Computed properties of HfGeSi2O8 (Immm)

HfGeSi2O8 was derived from SnSiO4 (P2/m; itself made from SnO2 by substitution) by replacing 50% of the Sn by Hf in an ordered pattern, then replacing Sn by Ge.

VASP relaxed the cell in r2SCAN, with PBE PAW potentials (O, Si, Ge_d, Hf_pv), a 520 eV cutoff, Gaussian smearing of 0.02 eV. That geometry also served for G0W0@PBE (VASP). A copy was also relaxed with PBEsol (Quantum ESPRESSO) and the machine-learned potential SevenNet-0.

Computing times, on virtual CPUs of a shared server
Method | k-points | One run
r2SCAN (VASP) | 6×6×6 | not given
r2SCAN (GPAW) | 6×6×6 | 3.3 min on 8 CPUs
PBEsol (Quantum ESPRESSO) | 6×6×6 | not given
LAK (VASP) | 6×6×6 | not given
HSE03 (VASP) | 3×3×3 | not given
G0W0@PBE (VASP) | 3×3×3 | not given
SevenNet-0 | n/a | under 1 s on 1 CPU
One run is the wall time to compute the 12-atom cell from scratch, at fixed geometry with those k-points, plus any analysis of its bands, orbitals and charges, which differs between methods.

The G0W0@PBE gap is rough, as its k-mesh is coarse.

Orthorhombic, Immm (No. 71), with a = 5.755 Å, b = 6.150 Å, c = 6.345 Å
O 4i (0, 0, 0.320), 4j (0, 1/2, 0.183), 8n (0.267, 0.212, 0)
Si 4f (0.242, 0, 1/2)
Hf 2a (0, 0, 0)
Ge 2b (1/2, 0, 0)

Hf has 6 O at 2.01 to 2.03 Å; Si has 6 O at 1.77 to 1.88 Å; Ge has 6 O at 1.87 to 2.01 Å.

Property | Method and value
Band gap (eV) | r2SCAN gives 3.28, G0W0@PBE gives 4.74, PBEsol gives 2.46
Formation energy (eV/atom) | r2SCAN gives −2.750, PBEsol gives −2.604, SevenNet-0 gives −2.501
Volume per atom (Å³) | r2SCAN gives 9.36, PBEsol gives 9.44, SevenNet-0 gives 9.66
Bulk modulus (GPa) | SevenNet-0 gives 254
Harmonic-mean electron mass (m_e) | r2SCAN gives 0.396, PBEsol gives 0.365
Harmonic-mean hole mass (m_e) | r2SCAN gives 1.51, PBEsol gives 1.51
Shear modulus (GPa) | SevenNet-0 gives 125

In r2SCAN the gap is direct; the valence edge is mainly O p; the conduction edge is mainly Ge s and O s.

At 0 K, PBEsol finds no imaginary vibration at the zone centre.